Relaxed structures: Fe7Co

In Fe7Co, every Co atom was replaced by Mo, Ru or W. Each began in the structure of Fe7Co, and the atoms and the lattice relaxed within its symmetry.

Fe7Ru (Im-3m), spin-polarized, relaxed in PBEsol (VASP):
{"group": "Im-3m", "cell": {"a": 5.667}, "sites": [["Fe", "6b", 0, 0, 0.5], ["Fe", "8c", 0.25, 0.25, 0.25], ["Ru", "2a", 0, 0, 0]]}

Fe7Mo (Im-3m), held on the lattice of Fe7Co, spin-polarized, relaxed in PBEsol (VASP):
{"group": "Im-3m", "cell": {"a": 5.587}, "sites": [["Fe", "6b", 0, 0, 0.5], ["Fe", "8c", 0.25, 0.25, 0.25], ["Mo", "2a", 0, 0, 0]]}
